Orthorhombic Ca4NiAg3 from first principles

This crystal was built from Ca4NiCu3 (Pmm2) by replacing Cu by Ag.

Method
Structure relaxed by PBEsol in the program VASP. Relaxed separately: the machine-learned potential PET-OMat-S.

Computing times, on virtual CPUs of a shared Intel Xeon server
Method | k-points | One run
PBEsol (VASP) | 9×9×4 | 90 s on 8 CPUs
r2SCAN (VASP) | 9×9×4 | 5.7 min on 6 CPUs
PET-OMat-S | n/a | under 1 s on 1 CPU
One run is the wall time to compute the 8-atom cell from scratch, at fixed geometry with those k-points, plus any analysis of its bands, orbitals and charges, which differs between methods.

The properties listed below are for a state with no moment on Ni. The density of states is a broadened average over interpolated bands, and can be 20% or more from the value at the Fermi level itself.

Structure
{"space_group": "Pmm2 (No. 25)", "abc_angstrom": [4.06, 4.451, 10.902], "angles": [90, 90, 90], "sites": [["Ca", "1a", 0, 0, 0.9932], ["Ca", "1b", 0, 0.5, 0.2955], ["Ca", "1c", 0.5, 0, 0.5205], ["Ca", "1d", 0.5, 0.5, 0.7878], ["Ni", "1a", 0, 0, 0.7141], ["Ag", "1b", 0, 0.5, 0.586], ["Ag", "1c", 0.5, 0, 0.2235], ["Ag", "1d", 0.5, 0.5, 0.074]]}

Stability
At 0 K, PET-OMat-S finds no imaginary vibration in a supercell of 64 atoms.

Properties
Property | Method and value
Formation energy (eV/atom) | PBEsol gives −0.224, PET-OMat-S gives −0.260
Volume per atom (Å³) | PBEsol gives 24.63, PET-OMat-S gives 25.88
Bulk modulus (GPa) | PET-OMat-S gives 37
Density of states at E_F (states/eV per atom) | PBEsol gives 0.50

It has no band gap in PBEsol.